Tetragonal Pb2SnZnSe4 from first principles

Pb2SnZnSe4 was modelled from Pb2SnZnS4 (P4/mmm; itself made from PbS by substitution) by replacing S by Se.

How was it computed?
VASP relaxed the cell in r2SCAN, with PBE PAW potentials (Zn, Se, Sn_d, Pb_d), a 450 eV cutoff, Gaussian smearing of 0.1 eV. That geometry also served for the hybrid HSE06 (VASP). A copy was also relaxed with PBEsol (VASP).

Computing times, on virtual CPUs of a shared AMD EPYC server
Method | k-points | One run
r2SCAN (VASP) | 10×10×4 | 3.4 min on 8 CPUs
PBEsol (VASP) | 10×10×4 | 5.5 min on 1 CPU
rSCAN (VASP) | 10×10×4 | 3.6 min on 6 CPUs
HSE06 (VASP) | 10×10×4 | 68 min on 16 CPUs
One run is the wall time to compute the 8-atom cell from scratch, at fixed geometry with those k-points, plus any analysis of its bands, orbitals and charges, which differs between methods. HSE06 (VASP) takes its exact exchange from every second k-point along each axis.

A machine-learned potential finds that this structure, once disturbed, distorts and gains at least 87 meV per atom. Spin-orbit coupling is left out of the properties listed below, though the crystal holds Pb. Optical values are for the mean permittivity over polarisations, from direct transitions, broadened by 0.1 eV or more, and lack excitons, local fields and phonons. They have a k-mesh of their own (16×16×6), which can leave them a few per cent off.

Where are the atoms?
data_Pb2SnZnSe4
_symmetry_space_group_name_H-M 'P4/mmm'
_symmetry_Int_Tables_number 123
_cell_length_a 4.257
_cell_length_b 4.257
_cell_length_c 11.834
_cell_angle_alpha 90
_cell_angle_beta 90
_cell_angle_gamma 90
loop_
_atom_site_label
_atom_site_fract_x
_atom_site_fract_y
_atom_site_fract_z
Se1 0 0 0
Se2 0.5 0.5 0.2804
Se3 0 0 0.5
Zn1 0.5 0.5 0.5
Sn1 0.5 0.5 0
Pb1 0 0 0.2616

What does the calculation predict?
Method | Band gap (eV) | Formation energy (eV/atom) | Volume per atom (Å³) | Reflectance at 589 nm (%)
r2SCAN | 0.00 | −0.489 | 26.81 | 52.9
HSE06 | 0.22 | n/a | n/a | n/a
PBEsol | 0.00 | −0.400 | 25.82 | 58.9

It has no band gap in r2SCAN.

What is known of its stability?
At 0 K, the machine-learned potential PET-MAD-S 1.6 finds it unstable, with imaginary vibration at the zone centre (down to 125i cm⁻¹).